Tetragonal Mn6PbGaC2 from first principles

Mn6PbGaC2 was modelled from Mn6InGaC2 (P4/mmm; itself made from Mn3GaC by substitution) by replacing In by Pb.

Method
VASP relaxed the cell in PBE, with PBE PAW potentials (C, Mn_pv, Ga_d, Pb_d), a 520 eV cutoff, Gaussian smearing of 0.1 eV. That geometry also served for r2SCAN (VASP). A copy was also relaxed with the machine-learned potential SevenNet-0.

Computing times, on virtual CPUs of a shared server
Method | k-points | One run
PBE (VASP) | 8×8×4 | 3 min on 8 CPUs
r2SCAN (VASP) | 8×8×4 | 3.3 min on 12 CPUs
SevenNet-0 | n/a | under 1 s on 1 CPU
One run is the wall time to compute the 10-atom cell from scratch, at fixed geometry with those k-points, plus any analysis of its bands, orbitals and charges, which differs between methods.

The density of states is a broadened average over interpolated bands, and can be 20% or more from the value at the Fermi level itself. The formation energy's elemental references include diamond-cubic C and antiferromagnetic fcc Mn. The spins were started parallel, and another order may lie lower.

Structure
The crystal is tetragonal (P4/mmm). Its primitive cell in POSCAR format:
Mn6PbGaC2
1.0
-3.8739 0 0
0 -3.8739 0
0 0 7.8781
C Mn Ga Pb
2 6 1 1
Direct
0.5 0.5 0.2542
0.5 0.5 0.7458
0.5 0.5 0
0.5 0 0.2725
0 0.5 0.2725
0.5 0.5 0.5
0.5 0 0.7275
0 0.5 0.7275
0 0 0.5
0 0 0

Properties
Formation energy (eV/atom): PBE gives 0.008, SevenNet-0 gives 0.000
Spin moment per atom (μB): PBE gives 0.89, r2SCAN gives 1.82
Volume per atom (Å³): PBE gives 11.82, SevenNet-0 gives 12.04
Density of states at E_F (states/eV per atom): PBE gives 0.77, r2SCAN gives 0.58

It has no band gap in PBE, and the states at the Fermi level are mainly Mn d.

Stability
At 0 K, SevenNet-0 finds it unstable against strain.